Computed properties of Rb2NaZrOF5 (I4mm)

The starting structure is a calculated one from the Alexandria database (agm002231309).

r2SCAN: meta-GGA DFT (our DFT code), gave the structure
HSE06: hybrid DFT (VASP), relaxed for itself
PBEsol: plane-wave DFT (our DFT code), relaxed for itself
SevenNet-l3i5: machine-learned potential, relaxed for itself

Computing times, on virtual CPUs of a shared AMD EPYC server
Method | k-points | One run
r2SCAN (our DFT code) | 5×5×5 | 43 s on 1 CPU
PBEsol (our DFT code) | 5×5×5 | 23 s on 1 CPU
r2SCAN+D3(BJ)-ATM (our DFT code) | 5×5×5 | 24 s on 1 CPU
HSE06 (VASP) | 3×3×3 | not given
sX-LDA (VASP) | 3×3×3 | not given
SevenNet-l3i5 | n/a | under 1 s on 1 CPU
One run is the wall time to compute the 10-atom cell from scratch, at fixed geometry with those k-points, plus any analysis of its bands, orbitals and charges, which differs between methods. Semilocal runs correct the energies, forces and stresses of HSE06 (VASP) and sX-LDA (VASP) for a coarse k-mesh, and a single run's time leaves them out.

The HSE06 k-mesh is coarse, which can put its gap about 0.05 eV off.

The crystal is tetragonal (I4mm). Its primitive cell in extended XYZ format, in Å:
10
Lattice="-3.0667 3.0667 4.3813 3.0667 -3.0667 4.3813 3.0667 3.0667 -4.3813" pbc="T T T"
O 0 0 8.53
F 0 0 4.455
F 1.455 1.455 6.465
F -1.455 1.455 6.465
F 1.612 1.612 2.084
F 1.455 -1.455 6.465
Na 0 0 2.092
Rb 3.067 0 4.378
Rb 0 3.067 4.378
Zr 0 0 6.676

Na has 5 F at 2.28 to 2.36 and 1 O at 2.33 Å; Zr has 5 F at 2.07 to 2.22 and 1 O at 1.85 Å.

Property | r2SCAN | HSE06 | PBEsol | SevenNet-l3i5
Band gap (eV) | 5.68 | 6.87 | 5.18 | n/a
Formation energy (eV/atom) | −3.377 | −3.253 | −3.125 | −3.125
Volume per atom (Å³) | 16.48 | 16.95 | 16.51 | 17.62
Mean static permittivity | 7.9 | n/a | 9.8 | n/a
Bulk modulus (GPa) | n/a | n/a | 39 | 35
Harmonic-mean electron mass (m_e) | n/a | n/a | 0.962 | n/a

In r2SCAN the gap is direct; the valence edge is mainly O p. LDA in the program Quantum ESPRESSO disagrees on the harmonic-mean electron mass, giving 4.652 m_e.

At 0 K, r2SCAN finds no imaginary vibration at the zone centre, though PBEsol finds a vibration that is very soft or unstable.